Relaxed structures: V2W3

A uniaxial stress strained V2W3 along [001]. Positive strain is tensile. Indices refer to the conventional cell of the ordered crystal (C2/m). On the cubic axes of the simpler crystal in which V and W aren't told apart, [001] is of the type <111>. The atoms and the rest of the lattice relaxed, so that the only stress is the imposed one.

V2W3 (C2/m), +1.2% uniaxial strain along [001], relaxed in PBEsol (Quantum ESPRESSO):
{"group": "C2/m", "cell": {"a": 12.536, "b": 4.326, "c": 2.733, "beta": 98.2}, "sites": [["V", "4i", 0.2011, 0, 0.3007], ["W", "2c", 0, 0, 0.5], ["W", "4i", 0.104, 0.5, 0.9056]]}

V2W3 (C2/m), +2.4% uniaxial strain along [001], relaxed in PBEsol (Quantum ESPRESSO):
{"group": "C2/m", "cell": {"a": 12.494, "b": 4.307, "c": 2.765, "beta": 98.36}, "sites": [["V", "4i", 0.2011, 0, 0.301], ["W", "2c", 0, 0, 0.5], ["W", "4i", 0.104, 0.5, 0.9058]]}

V2W3 (C2/m), +3.6% uniaxial strain along [001], relaxed in PBEsol (Quantum ESPRESSO):
{"group": "C2/m", "cell": {"a": 12.454, "b": 4.29, "c": 2.797, "beta": 98.52}, "sites": [["V", "4i", 0.2011, 0, 0.3013], ["W", "2c", 0, 0, 0.5], ["W", "4i", 0.1039, 0.5, 0.906]]}

V2W3 (C2/m), +3.6% uniaxial strain along [001], other dimensions held, relaxed in PBEsol (Quantum ESPRESSO):
{"group": "C2/m", "cell": {"a": 12.589, "b": 4.346, "c": 2.797, "beta": 98.36}, "sites": [["V", "4i", 0.201, 0, 0.3002], ["W", "2c", 0, 0, 0.5], ["W", "4i", 0.1036, 0.5, 0.9051]]}
